Crystal record: PdAgZn (I4mm)

This crystal was built from PdAuZn (I4mm) by replacing Au by Ag.

How was it computed?
Structure relaxed by r2SCAN in our DFT code. Also run on that structure: RPA@r2SCAN (VASP). Relaxed separately: the hybrid HSE06 (our DFT code) and PBEsol (our DFT code).

Computing times, on virtual CPUs of a shared AMD EPYC server
Method | k-points | One run
r2SCAN (our DFT code) | 13×13×13 | 57 s on 1 CPU
r2SCAN (GPAW) | 13×13×13 | not given
PBEsol (our DFT code) | 13×13×13 | 31 s on 1 CPU
r2SCAN-L (VASP) | 13×13×13 | not given
r2SCAN+rVV10 (our DFT code) | 13×13×13 | 38 s on 1 CPU
HSE12s (our DFT code) | 11×11×11 | 47 s on 6 CPUs
HSE06 (our DFT code) | 11×11×11 | 39 s on 6 CPUs
RPA@r2SCAN (VASP) | n/a | not given
One run is the wall time to compute the 3-atom cell from scratch, at fixed geometry with those k-points, plus any analysis of its bands, orbitals and charges, which differs between methods. The RPA's time for a cell covers about twenty starts of its program, on the primitive cell and several k-meshes, which count as one run.

The RPA's numerical error is about 5 meV per atom in a crystal with a clear gap and 15 in one without, or at times three times that, so it doesn't resolve smaller differences. The Fermi velocity is from interpolated bands, which at times puts it 10 to 20% too low. HSE06 tends to make a metal's bands too wide and its moments too large, so a GGA is often nearer to measurement. The density of states is a broadened average over interpolated bands, and can be 20% or more from the value at the Fermi level itself.

What does the calculation predict?
Property | r2SCAN | HSE06 | PBEsol | RPA@r2SCAN
Formation energy (eV/atom) | −0.284 | −0.363 | −0.279 | −0.312
Volume per atom (Å³) | 15.15 | 15.50 | 14.78 | n/a
Bulk modulus (GPa) | n/a | 110 | 140 | n/a
Density of states at E_F (states/eV per atom) | 0.27 | 0.28 | 0.27 | n/a
Shear modulus (GPa) | n/a | 31 | 37 | n/a
Debye temperature from elasticity (K) | n/a | 239 | 256 | n/a
Highest phonon at Γ (cm⁻¹) | 194 | 179 | 201 | n/a
Mean Fermi velocity (10⁵ m/s) | 9.5 | 9.6 | 9.3 | n/a

It has no band gap in r2SCAN. It has none in HSE12s or HSE06 either.

What is known of its stability?
At 0 K, r2SCAN finds no imaginary vibration at the zone centre.

Where are the atoms?
The crystal is tetragonal (I4mm). Its primitive cell in extended XYZ format, in Å:
3
Lattice="-2.9296 0 0 0 -2.9296 0 -1.4648 1.4648 5.2972" pbc="T T T"
Zn -2.93 0 3.762
Pd -1.465 -1.465 5.286
Ag -1.465 -1.465 1.961